Relaxed structures: BaClBr

Films of BaClBr with (100) faces were cut to different thicknesses. Each has the bulk's composition, and bare surfaces. The in-plane lattice was held at the bulk's, and all atoms relaxed.

The (100) surface of BaClBr (P4/nmm), 4.9 Å film, relaxed in PBE (Quantum ESPRESSO):
6
Lattice="4.9299 0 0 0 8.2165 0 0 0 15.4657" pbc="T T F"
Br 2.465 4.809 6.107
Cl 0 0.736 6.374
Ba 2.465 2.019 7.735
Ba 0 6.198 7.731
Cl 2.465 7.481 9.092
Br 0 3.407 9.359

The (100) surface of BaClBr (P4/nmm), 7.4 Å film, relaxed in PBE (Quantum ESPRESSO):
9
Lattice="4.9299 0 0 0 8.2165 0 0 0 17.9314" pbc="T T F"
Cl 0 0.763 5.406
Ba 2.465 1.848 6.628
Br 2.465 5.037 6.844
Br 0 2.608 8.966
Ba 0 5.872 8.966
Cl 2.465 8.005 8.966
Br 2.465 5.037 11.088
Ba 2.465 1.848 11.304
Cl 0 0.763 12.525

The (100) surface of BaClBr (P4/nmm), 9.9 Å film, relaxed in PBE (Quantum ESPRESSO):
12
Lattice="4.9299 0 0 0 8.2165 0 0 0 20.3971" pbc="T T F"
Cl 0 1.578 5.994
Br 2.465 6.269 6.153
Ba 2.465 3.157 6.996
Ba 0 7.394 8.006
Br 0 4.281 8.732
Cl 2.465 0.812 9.082
Cl 0 7.404 11.315
Br 2.465 3.935 11.665
Ba 2.465 0.823 12.391
Ba 0 5.06 13.402
Br 0 1.948 14.244
Cl 2.465 6.639 14.403

The (100) surface of BaClBr (P4/nmm), 12.3 Å film, relaxed in PBE (Quantum ESPRESSO):
15
Lattice="4.9299 0 0 0 8.2165 0 0 0 22.8628" pbc="T T F"
Cl 0 1.027 5.358
Ba 2.465 1.99 6.657
Br 2.465 5.144 6.894
Cl 2.465 8.074 8.837
Ba 0 6.024 8.966
Br 0 2.747 9.139
Ba 2.465 1.676 11.431
Br 2.465 5.022 11.431
Cl 0 7.936 11.431
Br 0 2.747 13.724
Ba 0 6.024 13.897
Cl 2.465 8.074 14.026
Br 2.465 5.144 15.968
Ba 2.465 1.99 16.206
Cl 0 1.027 17.505
